Relaxed structures: Ge4Si

Films of Ge4Si with (001) faces were cut to different thicknesses. Hydrogen caps every broken bond. Indices refer to the conventional cell of the ordered crystal (C2/m). On the cubic axes of the simpler crystal in which Si and Ge aren't told apart, (001) is of the type {511}. The in-plane lattice was held at the bulk's, and all atoms relaxed.

Ge4Si (C2/m), relaxed in PBE (GPAW):
{"group": "C2/m", "cell": {"a": 20.944, "b": 4.034, "c": 5.698, "beta": 105.78}, "sites": [["Ge", "4i", 0.051, 0.5, 0.4283], ["Ge", "4i", 0.0513, 0, 0.1743], ["Ge", "4i", 0.151, 0.5, 0.786], ["Ge", "4i", 0.2488, 0, 0.3713], ["Si", "4i", 0.15, 0, 0.0275]]}

The (001) surface of Ge4Si (C2/m), 5.5 Å film, hydrogen-capped, relaxed in PBE (GPAW):
20
Lattice="4.0339 0 0 -2.017 10.4717 0 0 0 20.152" pbc="T T F"
H 0 7.057 6.768
H 0 9.564 6.917
H -0.794 4.61 7.221
H 0.794 4.61 7.221
H 2.017 1.127 7.563
Ge 0 8.257 7.767
Ge 2.017 4.354 8.136
Ge 2.017 2.009 8.855
Ge 2.017 8.087 9.166
Si 2.017 5.834 10.029
Si 0 1.539 10.123
Ge 2.017 9.758 10.986
Ge 0 5.364 11.297
Ge 0 3.019 12.016
Ge 0 9.587 12.385
H 0 6.246 12.589
H 1.223 2.763 12.931
H 2.811 2.763 12.931
H 0 8.281 13.235
H 2.017 0.316 13.384

The (001) surface of Ge4Si (C2/m), 11.0 Å film, hydrogen-capped, relaxed in PBE (GPAW):
30
Lattice="4.0339 0 0 -2.017 10.4717 0 0 0 25.6362" pbc="T T F"
H 0 7.039 6.719
H 0 9.549 6.822
H -0.792 4.529 7.21
H 0.792 4.529 7.21
H 2.017 1.058 7.694
Ge 0 8.259 7.697
Ge 2.017 4.311 8.134
Ge 2.017 1.994 8.952
Ge 2.017 8.108 9.102
Si 2.017 5.851 9.984
Si 0 1.556 10.236
Ge 2.017 9.721 10.995
Ge 0 5.44 11.297
Ge 0 3.085 12.119
Ge 0 9.316 12.388
Ge 0 6.98 13.248
Ge 2.017 2.739 13.517
Ge 2.017 0.384 14.339
Ge 2.017 6.574 14.641
Si 2.017 4.268 15.4
Si 2.017 10.444 15.652
Ge 2.017 8.188 16.534
Ge 0 3.83 16.685
Ge 0 1.513 17.502
H 0 4.766 17.942
Ge 0 8.037 17.939
H 1.225 1.295 18.426
H 2.809 1.295 18.426
H 0 6.746 18.814
H 0 9.257 18.917

The (001) surface of Ge4Si (C2/m), 16.5 Å film, hydrogen-capped, relaxed in PBE (GPAW):
40
Lattice="4.0339 0 0 -2.017 10.4717 0 0 0 31.1204" pbc="T T F"
H 0 7.04 6.732
H 0 9.551 6.827
H -0.791 4.511 7.191
H 0.791 4.511 7.191
H 2.017 1.045 7.714
Ge 0 8.263 7.706
Ge 2.017 4.302 8.117
Ge 2.017 1.994 8.962
Ge 2.017 8.11 9.111
Si 2.017 5.842 9.967
Si 0 1.559 10.248
Ge 2.017 9.726 11.008
Ge 0 5.428 11.277
Ge 0 3.086 12.135
Ge 0 9.32 12.403
Ge 0 6.97 13.22
Ge 2.017 2.739 13.542
Ge 2.017 0.385 14.37
Ge 2.017 6.572 14.608
Si 2.017 4.281 15.424
Si 2.017 10.466 15.697
Ge 2.017 8.174 16.513
Ge 0 3.89 16.75
Ge 0 1.535 17.578
Ge 0 7.776 17.9
Ge 0 5.427 18.717
Ge 2.017 1.189 18.985
Ge 0 9.318 19.844
Ge 2.017 5.021 20.112
Si 2.017 2.716 20.872
Si 2.017 8.904 21.154
Ge 2.017 6.636 22.009
Ge 0 2.281 22.158
Ge 2.017 10.445 23.003
H 0 3.23 23.406
Ge 0 6.483 23.414
H -0.791 10.235 23.929
H 0.791 10.235 23.929
H 0 5.196 24.294
H 0 7.707 24.388
